Relaxed structures: AgSn2Se3

Biaxial strain was applied to AgSn2Se3 in the (001) plane. Positive strain is tensile. Indices refer to the conventional cell of the ordered crystal (Immm). On the cubic axes of the simpler crystal in which Ag and Sn aren't told apart, (001) is of the type {110}. The atoms and the rest of the lattice relaxed, so that the only stress is the imposed one.

AgSn2Se3 (Immm), relaxed in PBEsol (VASP):
{"group": "Immm", "cell": {"a": 4.093, "b": 5.723, "c": 12.078}, "sites": [["Ag", "2a", 0, 0, 0], ["Se", "2d", 0, 0.5, 0], ["Se", "4j", 0, 0.5, 0.3396], ["Sn", "4i", 0, 0, 0.3314]]}

AgSn2Se3 (Immm), -2% biaxial strain in the (001) plane, relaxed in r2SCAN (VASP):
{"group": "Immm", "cell": {"a": 4.051, "b": 5.641, "c": 12.6}, "sites": [["Ag", "2a", 0, 0, 0], ["Se", "2d", 0, 0.5, 0], ["Se", "4j", 0, 0.5, 0.3332], ["Sn", "4i", 0, 0, 0.3333]]}

AgSn2Se3 (Immm), -2% biaxial strain in the (001) plane, relaxed in PBEsol (VASP):
{"group": "Immm", "cell": {"a": 4.011, "b": 5.608, "c": 12.355}, "sites": [["Ag", "2a", 0, 0, 0], ["Se", "2d", 0, 0.5, 0], ["Se", "4j", 0, 0.5, 0.3382], ["Sn", "4i", 0, 0, 0.3318]]}

AgSn2Se3 (Immm), -1% biaxial strain in the (001) plane, relaxed in r2SCAN (VASP):
{"group": "Immm", "cell": {"a": 4.093, "b": 5.698, "c": 12.458}, "sites": [["Ag", "2a", 0, 0, 0], ["Se", "2d", 0, 0.5, 0], ["Se", "4j", 0, 0.5, 0.3339], ["Sn", "4i", 0, 0, 0.333]]}

AgSn2Se3 (Immm), -1% biaxial strain in the (001) plane, relaxed in PBEsol (VASP):
{"group": "Immm", "cell": {"a": 4.052, "b": 5.665, "c": 12.213}, "sites": [["Ag", "2a", 0, 0, 0], ["Se", "2d", 0, 0.5, 0], ["Se", "4j", 0, 0.5, 0.3389], ["Sn", "4i", 0, 0, 0.3316]]}

AgSn2Se3 (Immm), +1% biaxial strain in the (001) plane, relaxed in r2SCAN (VASP):
{"group": "Immm", "cell": {"a": 4.175, "b": 5.814, "c": 12.194}, "sites": [["Ag", "2a", 0, 0, 0], ["Se", "2d", 0, 0.5, 0], ["Se", "4j", 0, 0.5, 0.3352], ["Sn", "4i", 0, 0, 0.3325]]}

AgSn2Se3 (Immm), +1% biaxial strain in the (001) plane, relaxed in PBEsol (VASP):
{"group": "Immm", "cell": {"a": 4.134, "b": 5.78, "c": 11.95}, "sites": [["Ag", "2a", 0, 0, 0], ["Se", "2d", 0, 0.5, 0], ["Se", "4j", 0, 0.5, 0.3403], ["Sn", "4i", 0, 0, 0.3312]]}

AgSn2Se3 (Immm), +2% biaxial strain in the (001) plane, relaxed in r2SCAN (VASP):
{"group": "Immm", "cell": {"a": 4.217, "b": 5.871, "c": 12.075}, "sites": [["Ag", "2a", 0, 0, 0], ["Se", "2d", 0, 0.5, 0], ["Se", "4j", 0, 0.5, 0.3358], ["Sn", "4i", 0, 0, 0.3323]]}

AgSn2Se3 (Immm), +2% biaxial strain in the (001) plane, relaxed in PBEsol (VASP):
{"group": "Immm", "cell": {"a": 4.175, "b": 5.837, "c": 11.832}, "sites": [["Ag", "2a", 0, 0, 0], ["Se", "2d", 0, 0.5, 0], ["Se", "4j", 0, 0.5, 0.341], ["Sn", "4i", 0, 0, 0.331]]}

AgSn2Se3 (Immm), +2% biaxial strain in the (001) plane, other dimensions held, relaxed in r2SCAN (VASP):
{"group": "Immm", "cell": {"a": 4.217, "b": 5.871, "c": 12.325}, "sites": [["Ag", "2a", 0, 0, 0], ["Se", "2d", 0, 0.5, 0], ["Se", "4j", 0, 0.5, 0.3343], ["Sn", "4i", 0, 0, 0.3326]]}

AgSn2Se3 (Immm), +2% biaxial strain in the (001) plane, other dimensions held, relaxed in PBEsol (VASP):
{"group": "Immm", "cell": {"a": 4.175, "b": 5.837, "c": 12.078}, "sites": [["Ag", "2a", 0, 0, 0], ["Se", "2d", 0, 0.5, 0], ["Se", "4j", 0, 0.5, 0.3397], ["Sn", "4i", 0, 0, 0.3313]]}
